PdCuAu6 (I4/mmm)

This crystal was modelled from PdNiAu6 (I4/mmm) by replacing Ni by Cu.

Method
Structure relaxed by PBEsol in the program VASP. Relaxed separately: the machine-learned potential PET-OMat-S.

Computing times, on virtual CPUs of a shared Intel Xeon server
Method | k-points | One run
PBEsol (VASP) | 9×9×9 | not given
r2SCAN (GPAW) | 9×9×9 | 14 min on 8 CPUs
MVS (VASP) | 9×9×9 | not given
PET-OMat-S | n/a | under 1 s on 1 CPU
PBEsol+DMFT (w2dynamics) | 10×10×10 | not given
One run is the wall time to compute the 8-atom cell from scratch, at fixed geometry with those k-points, plus any analysis of its bands, orbitals and charges, which differs between methods. DMFT's k-points and times are for primitive cells, which can have fewer atoms, and one run covers its bands and all the iterations of its loop.

The density of states is a broadened average over interpolated bands, and can be 20% or more from the value at the Fermi level itself.

Structure
data_PdCuAu6
_symmetry_space_group_name_H-M 'I4/mmm'
_symmetry_Int_Tables_number 139
_cell_length_a 4.013
_cell_length_b 4.013
_cell_length_c 15.897
_cell_angle_alpha 90
_cell_angle_beta 90
_cell_angle_gamma 90
loop_
_atom_site_label
_atom_site_fract_x
_atom_site_fract_y
_atom_site_fract_z
Cu1 0 0 0
Pd1 0 0 0.5
Au1 0 0 0.2507
Au2 0 0.5 0.1183

Properties
Method | Formation energy (eV/atom) | Volume per atom (Å³) | Bulk modulus (GPa) | Density of states at E_F (states/eV per atom)
PBEsol | −0.049 | 16.00 | n/a | 0.34
PET-OMat-S | −0.061 | 16.88 | 138 | n/a

It has no band gap in PBEsol. Dynamical mean-field theory (PBEsol+DMFT in w2dynamics; U = 5.1 eV and J = 0.7 eV on Pd d) describes the paramagnet at 600 K. Such results depend on U and J. The paramagnet is a Fermi liquid. It has a mass enhancement of 1.0 and no large unscreened d moment.

Stability
At 0 K, PET-OMat-S finds no imaginary vibration in a supercell of 32 atoms.